Relaxed structures: WCrO4

In WCrO4, every Cr atom was replaced by Mn, Rh or Sn. Each began in the structure of WCrO4, and the atoms and the lattice relaxed within its symmetry.

WCrO4 (Immm), spin-polarized, relaxed in PBEsol (doubtful):
{"group": "Immm", "cell": {"a": 5.644, "b": 6.513, "c": 6.72}, "sites": [["Cr", "2a", 0, 0, 0], ["Cr", "2b", 0, 0.5, 0.5], ["O", "4i", 0, 0, 0.29], ["O", "4j", 0, 0.5, 0.2103], ["O", "8n", 0.25, 0.206, 0], ["W", "4f", 0.2498, 0.5, 0]]}

WMnO4 (Cmmm), spin-polarized, relaxed in r2SCAN:
{"group": "Cmmm", "cell": {"a": 6.55, "b": 6.841, "c": 2.994}, "sites": [["Mn", "2a", 0, 0, 0], ["O", "4h", 0.2137, 0, 0.5], ["O", "4i", 0, 0.3115, 0], ["W", "2c", 0, 0.5, 0.5]]}

WMnO4 (Cmmm), spin-polarized, relaxed in HSE06:
{"group": "Cmmm", "cell": {"a": 6.607, "b": 7.054, "c": 3.005}, "sites": [["Mn", "2a", 0, 0, 0], ["O", "4h", 0.2197, 0, 0.5], ["O", "4i", 0, 0.3219, 0], ["W", "2c", 0, 0.5, 0.5]]}

WRhO4 (Cmmm), relaxed in r2SCAN:
{"group": "Cmmm", "cell": {"a": 6.526, "b": 6.698, "c": 2.994}, "sites": [["O", "4h", 0.2087, 0, 0.5], ["O", "4i", 0, 0.3038, 0], ["Rh", "2a", 0, 0, 0], ["W", "2c", 0, 0.5, 0.5]]}

WRhO4 (Cmmm), relaxed in HSE06:
{"group": "Cmmm", "cell": {"a": 6.521, "b": 6.726, "c": 2.943}, "sites": [["O", "4h", 0.2095, 0, 0.5], ["O", "4i", 0, 0.3006, 0], ["Rh", "2a", 0, 0, 0], ["W", "2c", 0, 0.5, 0.5]]}

WSnO4 (Cmmm), relaxed in r2SCAN:
{"group": "Cmmm", "cell": {"a": 6.75, "b": 6.979, "c": 3.005}, "sites": [["O", "4h", 0.2106, 0, 0.5], ["O", "4i", 0, 0.2959, 0], ["Sn", "2a", 0, 0, 0], ["W", "2c", 0, 0.5, 0.5]]}

WSnO4 (Cmmm), relaxed in HSE06:
{"group": "Cmmm", "cell": {"a": 6.734, "b": 6.989, "c": 2.973}, "sites": [["O", "4h", 0.2113, 0, 0.5], ["O", "4i", 0, 0.2937, 0], ["Sn", "2a", 0, 0, 0], ["W", "2c", 0, 0.5, 0.5]]}

WRhO4 (Cmmm), held on the lattice of WCrO4, relaxed in PBEsol (doubtful):
{"group": "Cmmm", "cell": {"a": 6.513, "b": 6.72, "c": 2.822}, "sites": [["O", "4h", 0.2104, 0, 0.5], ["O", "4i", 0, 0.2945, 0], ["Rh", "2a", 0, 0, 0], ["W", "2c", 0, 0.5, 0.5]]}

WRhO4 (Cmmm), held on the lattice of WCrO4, relaxed in r2SCAN:
{"group": "Cmmm", "cell": {"a": 6.48, "b": 6.733, "c": 2.884}, "sites": [["O", "4h", 0.2099, 0, 0.5], ["O", "4i", 0, 0.2987, 0], ["Rh", "2a", 0, 0, 0], ["W", "2c", 0, 0.5, 0.5]]}

WRhO4 (Cmmm), held on the lattice of WCrO4, relaxed in HSE06:
{"group": "Cmmm", "cell": {"a": 6.457, "b": 6.726, "c": 2.884}, "sites": [["O", "4h", 0.2093, 0, 0.5], ["O", "4i", 0, 0.2977, 0], ["Rh", "2a", 0, 0, 0], ["W", "2c", 0, 0.5, 0.5]]}
